Relaxed structures: ScAlN2

One point defect at a time was put into ScAlN2: Al vacancy (site 1 of 3); Al vacancy (site 2 of 3); Al-on-Sc antisite (site 1 of 3). The perfect cell has 48 atoms. Its lattice was held, and the atoms relaxed.

ScAlN2 (P4mm), relaxed in r2SCAN:
{"group": "P4mm", "cell": {"a": 3.067, "c": 12.729}, "sites": [["Al", "1a", 0, 0, 0.3259], ["Al", "1b", 0.5, 0.5, 0.1702], ["Al", "1b", 0.5, 0.5, 0.8377], ["N", "1a", 0, 0, 0.1746], ["N", "1a", 0, 0, 0.4875], ["N", "1a", 0, 0, 0.8378], ["N", "1b", 0.5, 0.5, 0.0052], ["N", "1b", 0.5, 0.5, 0.3219], ["N", "1b", 0.5, 0.5, 0.6737], ["Sc", "1a", 0, 0, 0.0062], ["Sc", "1a", 0, 0, 0.6703], ["Sc", "1b", 0.5, 0.5, 0.4891]]}

ScAlN2 (P4mm), relaxed in r2SCAN+D3(BJ)-ATM:
{"group": "P4mm", "cell": {"a": 3.059, "c": 12.701}, "sites": [["Al", "1a", 0, 0, 0.326], ["Al", "1b", 0.5, 0.5, 0.1701], ["Al", "1b", 0.5, 0.5, 0.8377], ["N", "1a", 0, 0, 0.1746], ["N", "1a", 0, 0, 0.4876], ["N", "1a", 0, 0, 0.8377], ["N", "1b", 0.5, 0.5, 0.0051], ["N", "1b", 0.5, 0.5, 0.322], ["N", "1b", 0.5, 0.5, 0.6736], ["Sc", "1a", 0, 0, 0.0061], ["Sc", "1a", 0, 0, 0.6702], ["Sc", "1b", 0.5, 0.5, 0.4893]]}

A neutral Al vacancy (site 1 of 3) in ScAlN2 (P4mm), 48-atom cell, spin-polarized, relaxed in r2SCAN:
{"group": "I4mm", "cell": {"a": 6.135, "c": 25.458}, "sites": [["Al", "2a", 0, 0, 0.164], ["Al", "2a", 0, 0, 0.6655], ["Al", "2a", 0, 0, 0.8312], ["Al", "4b", 0, 0.5, 0.165], ["Al", "4b", 0, 0.5, 0.3312], ["Al", "8c", 0.2499, 0.2499, 0.087], ["N", "2a", 0, 0, 0.0892], ["N", "2a", 0, 0, 0.2387], ["N", "2a", 0, 0, 0.4224], ["N", "2a", 0, 0, 0.5894], ["N", "2a", 0, 0, 0.7424], ["N", "2a", 0, 0, 0.9185], ["N", "4b", 0, 0.5, 0.0891], ["N", "4b", 0, 0.5, 0.2468], ["N", "4b", 0, 0.5, 0.4132], ["N", "8c", 0.228, 0.228, 0.831], ["N", "8c", 0.2484, 0.2484, 0.6622], ["N", "8c", 0.2495, 0.2495, 0.0079], ["Sc", "2a", 0, 0, 0.0039], ["Sc", "2a", 0, 0, 0.5055], ["Sc", "4b", 0, 0.5, 0.0049], ["Sc", "8c", 0.2465, 0.2465, 0.2484], ["Sc", "8c", 0.247, 0.247, 0.4129]]}

A neutral Al vacancy (site 1 of 3) in ScAlN2 (P4mm), 48-atom cell, spin-polarized, relaxed in PBEsol:
{"group": "I4mm", "cell": {"a": 6.109, "c": 25.415}, "sites": [["Al", "2a", 0, 0, 0.1642], ["Al", "2a", 0, 0, 0.6657], ["Al", "2a", 0, 0, 0.8312], ["Al", "4b", 0, 0.5, 0.1653], ["Al", "4b", 0, 0.5, 0.3314], ["Al", "8c", 0.2499, 0.2499, 0.0866], ["N", "2a", 0, 0, 0.0887], ["N", "2a", 0, 0, 0.2394], ["N", "2a", 0, 0, 0.4224], ["N", "2a", 0, 0, 0.589], ["N", "2a", 0, 0, 0.743], ["N", "2a", 0, 0, 0.9184], ["N", "4b", 0, 0.5, 0.0887], ["N", "4b", 0, 0.5, 0.2469], ["N", "4b", 0, 0.5, 0.4139], ["N", "8c", 0.2288, 0.2288, 0.8312], ["N", "8c", 0.2484, 0.2484, 0.6624], ["N", "8c", 0.2495, 0.2495, 0.007], ["Sc", "2a", 0, 0, 0.0034], ["Sc", "2a", 0, 0, 0.505], ["Sc", "4b", 0, 0.5, 0.0043], ["Sc", "8c", 0.2465, 0.2465, 0.2488], ["Sc", "8c", 0.2469, 0.2469, 0.4131]]}

A neutral Al vacancy (site 1 of 3) in ScAlN2 (P4mm), 48-atom cell, spin-polarized, relaxed in r2SCAN+D3(BJ)-ATM:
{"group": "I4mm", "cell": {"a": 6.119, "c": 25.402}, "sites": [["Al", "2a", 0, 0, 0.164], ["Al", "2a", 0, 0, 0.6655], ["Al", "2a", 0, 0, 0.8312], ["Al", "4b", 0, 0.5, 0.1651], ["Al", "4b", 0, 0.5, 0.3312], ["Al", "8c", 0.2499, 0.2499, 0.0869], ["N", "2a", 0, 0, 0.0892], ["N", "2a", 0, 0, 0.2389], ["N", "2a", 0, 0, 0.4223], ["N", "2a", 0, 0, 0.5894], ["N", "2a", 0, 0, 0.7426], ["N", "2a", 0, 0, 0.9184], ["N", "4b", 0, 0.5, 0.0891], ["N", "4b", 0, 0.5, 0.2468], ["N", "4b", 0, 0.5, 0.4132], ["N", "8c", 0.2283, 0.2283, 0.831], ["N", "8c", 0.2484, 0.2484, 0.6622], ["N", "8c", 0.2495, 0.2495, 0.0078], ["Sc", "2a", 0, 0, 0.0038], ["Sc", "2a", 0, 0, 0.5055], ["Sc", "4b", 0, 0.5, 0.0048], ["Sc", "8c", 0.2465, 0.2465, 0.2485], ["Sc", "8c", 0.247, 0.247, 0.413]]}

A neutral Al vacancy (site 2 of 3) in ScAlN2 (P4mm), 48-atom cell, spin-polarized, relaxed in r2SCAN:
{"group": "I4mm", "cell": {"a": 6.135, "c": 25.458}, "sites": [["Al", "2a", 0, 0, 0.8384], ["Al", "4b", 0, 0.5, 0.3374], ["Al", "8c", 0.2456, 0.2456, 0.4139], ["Al", "8c", 0.2495, 0.2495, 0.0816], ["N", "2a", 0, 0, 0.0802], ["N", "2a", 0, 0, 0.2475], ["N", "2a", 0, 0, 0.4151], ["N", "2a", 0, 0, 0.5809], ["N", "2a", 0, 0, 0.7535], ["N", "2a", 0, 0, 0.9147], ["N", "4b", 0, 0.5, 0.0809], ["N", "4b", 0, 0.5, 0.2568], ["N", "4b", 0, 0.5, 0.4128], ["N", "8c", 0.2336, 0.2336, 0.8397], ["N", "8c", 0.2491, 0.2491, 0.4974], ["N", "8c", 0.2492, 0.2492, 0.6614], ["Sc", "2a", 0, 0, 0.1647], ["Sc", "2a", 0, 0, 0.4992], ["Sc", "2a", 0, 0, 0.6668], ["Sc", "2a", 0, 0, 0.9963], ["Sc", "4b", 0, 0.5, 0.1653], ["Sc", "4b", 0, 0.5, 0.497], ["Sc", "8c", 0.2458, 0.2458, 0.2574]]}

A neutral Al vacancy (site 2 of 3) in ScAlN2 (P4mm), 48-atom cell, spin-polarized, relaxed in PBEsol (doubtful):
{"group": "I4mm", "cell": {"a": 6.109, "c": 25.415}, "sites": [["Al", "2a", 0, 0, 0.8381], ["Al", "4b", 0, 0.5, 0.3368], ["Al", "8c", 0.2427, 0.2427, 0.4136], ["Al", "8c", 0.2497, 0.2497, 0.0817], ["N", "2a", 0, 0, 0.0805], ["N", "2a", 0, 0, 0.2474], ["N", "2a", 0, 0, 0.416], ["N", "2a", 0, 0, 0.5814], ["N", "2a", 0, 0, 0.7527], ["N", "2a", 0, 0, 0.915], ["N", "4b", 0, 0.5, 0.0812], ["N", "4b", 0, 0.5, 0.2558], ["N", "4b", 0, 0.5, 0.413], ["N", "8c", 0.2335, 0.2335, 0.839], ["N", "8c", 0.2493, 0.2493, 0.4981], ["N", "8c", 0.2494, 0.2494, 0.6619], ["Sc", "2a", 0, 0, 0.1649], ["Sc", "2a", 0, 0, 0.499], ["Sc", "2a", 0, 0, 0.6673], ["Sc", "2a", 0, 0, 0.9961], ["Sc", "4b", 0, 0.5, 0.1658], ["Sc", "4b", 0, 0.5, 0.4971], ["Sc", "8c", 0.2461, 0.2461, 0.2571]]}

A neutral Al vacancy (site 2 of 3) in ScAlN2 (P4mm), 48-atom cell, spin-polarized, relaxed in r2SCAN+D3(BJ)-ATM:
{"group": "I4mm", "cell": {"a": 6.119, "c": 25.402}, "sites": [["Al", "2a", 0, 0, 0.8383], ["Al", "4b", 0, 0.5, 0.3373], ["Al", "8c", 0.2456, 0.2456, 0.4139], ["Al", "8c", 0.2496, 0.2496, 0.0816], ["N", "2a", 0, 0, 0.0802], ["N", "2a", 0, 0, 0.2475], ["N", "2a", 0, 0, 0.4151], ["N", "2a", 0, 0, 0.5809], ["N", "2a", 0, 0, 0.7535], ["N", "2a", 0, 0, 0.9147], ["N", "4b", 0, 0.5, 0.0809], ["N", "4b", 0, 0.5, 0.2567], ["N", "4b", 0, 0.5, 0.4128], ["N", "8c", 0.2339, 0.2339, 0.8396], ["N", "8c", 0.2491, 0.2491, 0.4975], ["N", "8c", 0.2492, 0.2492, 0.6615], ["Sc", "2a", 0, 0, 0.1647], ["Sc", "2a", 0, 0, 0.4991], ["Sc", "2a", 0, 0, 0.6669], ["Sc", "2a", 0, 0, 0.9963], ["Sc", "4b", 0, 0.5, 0.1654], ["Sc", "4b", 0, 0.5, 0.497], ["Sc", "8c", 0.2458, 0.2458, 0.2573]]}

A neutral Al-on-Sc antisite (site 1 of 3) in ScAlN2 (P4mm), 48-atom cell, relaxed in r2SCAN:
{"group": "I4mm", "cell": {"a": 6.135, "c": 25.458}, "sites": [["Al", "2a", 0, 0, 0.338], ["Al", "2a", 0, 0, 0.8386], ["Al", "2a", 0, 0, 0.9975], ["Al", "4b", 0, 0.5, 0.3376], ["Al", "8c", 0.2474, 0.2474, 0.9161], ["Al", "8c", 0.2486, 0.2486, 0.0796], ["N", "2a", 0, 0, 0.0767], ["N", "2a", 0, 0, 0.2568], ["N", "2a", 0, 0, 0.4135], ["N", "2a", 0, 0, 0.5801], ["N", "2a", 0, 0, 0.756], ["N", "2a", 0, 0, 0.9172], ["N", "4b", 0, 0.5, 0.0806], ["N", "4b", 0, 0.5, 0.2565], ["N", "4b", 0, 0.5, 0.4132], ["N", "8c", 0.2427, 0.2427, 0.9975], ["N", "8c", 0.248, 0.248, 0.8399], ["N", "8c", 0.2493, 0.2493, 0.1624], ["Sc", "2a", 0, 0, 0.163], ["Sc", "2a", 0, 0, 0.4966], ["Sc", "2a", 0, 0, 0.664], ["Sc", "4b", 0, 0.5, 0.1642], ["Sc", "4b", 0, 0.5, 0.4968], ["Sc", "8c", 0.2499, 0.2499, 0.7556]]}

A neutral Al-on-Sc antisite (site 1 of 3) in ScAlN2 (P4mm), 48-atom cell, relaxed in PBEsol:
{"group": "I4mm", "cell": {"a": 6.109, "c": 25.415}, "sites": [["Al", "2a", 0, 0, 0.3375], ["Al", "2a", 0, 0, 0.8381], ["Al", "2a", 0, 0, 0.9978], ["Al", "4b", 0, 0.5, 0.3371], ["Al", "8c", 0.2477, 0.2477, 0.9162], ["Al", "8c", 0.2491, 0.2491, 0.08], ["N", "2a", 0, 0, 0.0771], ["N", "2a", 0, 0, 0.2559], ["N", "2a", 0, 0, 0.4135], ["N", "2a", 0, 0, 0.5804], ["N", "2a", 0, 0, 0.7553], ["N", "2a", 0, 0, 0.9172], ["N", "4b", 0, 0.5, 0.0809], ["N", "4b", 0, 0.5, 0.2557], ["N", "4b", 0, 0.5, 0.4132], ["N", "8c", 0.2433, 0.2433, 0.9977], ["N", "8c", 0.2482, 0.2482, 0.8394], ["N", "8c", 0.2494, 0.2494, 0.163], ["Sc", "2a", 0, 0, 0.1633], ["Sc", "2a", 0, 0, 0.4968], ["Sc", "2a", 0, 0, 0.6644], ["Sc", "4b", 0, 0.5, 0.1646], ["Sc", "4b", 0, 0.5, 0.497], ["Sc", "8c", 0.2499, 0.2499, 0.7551]]}

A neutral Al-on-Sc antisite (site 1 of 3) in ScAlN2 (P4mm), 48-atom cell, relaxed in r2SCAN+D3(BJ)-ATM:
{"group": "I4mm", "cell": {"a": 6.119, "c": 25.402}, "sites": [["Al", "2a", 0, 0, 0.3379], ["Al", "2a", 0, 0, 0.8386], ["Al", "2a", 0, 0, 0.9975], ["Al", "4b", 0, 0.5, 0.3376], ["Al", "8c", 0.2474, 0.2474, 0.9161], ["Al", "8c", 0.2486, 0.2486, 0.0797], ["N", "2a", 0, 0, 0.0767], ["N", "2a", 0, 0, 0.2566], ["N", "2a", 0, 0, 0.4135], ["N", "2a", 0, 0, 0.5801], ["N", "2a", 0, 0, 0.7559], ["N", "2a", 0, 0, 0.9172], ["N", "4b", 0, 0.5, 0.0806], ["N", "4b", 0, 0.5, 0.2564], ["N", "4b", 0, 0.5, 0.4132], ["N", "8c", 0.2427, 0.2427, 0.9975], ["N", "8c", 0.2481, 0.2481, 0.8398], ["N", "8c", 0.2494, 0.2494, 0.1625], ["Sc", "2a", 0, 0, 0.163], ["Sc", "2a", 0, 0, 0.4967], ["Sc", "2a", 0, 0, 0.664], ["Sc", "4b", 0, 0.5, 0.1643], ["Sc", "4b", 0, 0.5, 0.4969], ["Sc", "8c", 0.2499, 0.2499, 0.7555]]}
